Relaxed structures: SnSSe

Sheets with different numbers of (0001) layers were taken from layered SnSSe, stacked as in the bulk. Each sheet stands free in vacuum, and its atoms and in-plane lattice relaxed.

A sheet of SnSSe (P3m1), 4 layers, relaxed in PBE+D3(BJ) (GPAW):
12
Lattice="3.7451 0 0 -1.8726 3.2434 0 0 0 33.9388" pbc="T T F"
Se 1.873 1.081 6.54
Sn 0 0 8.156
S 0 2.162 9.616
Se 1.873 1.081 12.466
Sn 0 0 14.08
S 0 2.162 15.536
S 1.873 1.081 18.307
Sn 0 0 19.763
Se 0 2.162 21.379
Se 1.873 1.081 24.327
Sn 0 0 25.945
S 0 2.162 27.405

A sheet of SnSSe (P3m1), 4 layers, relaxed in LDA (VASP):
12
Lattice="3.7148 0 0 -1.8574 3.2171 0 0 0 33.9388" pbc="T T F"
Se 1.857 1.072 6.758
Sn 0 0 8.354
S 0 2.145 9.806
Se 1.857 1.072 12.545
Sn 0 0 14.145
S 0 2.145 15.593
S 1.857 1.072 18.243
Sn 0 0 19.691
Se 0 2.145 21.294
Se 1.857 1.072 24.147
Sn 0 0 25.75
S 0 2.145 27.193
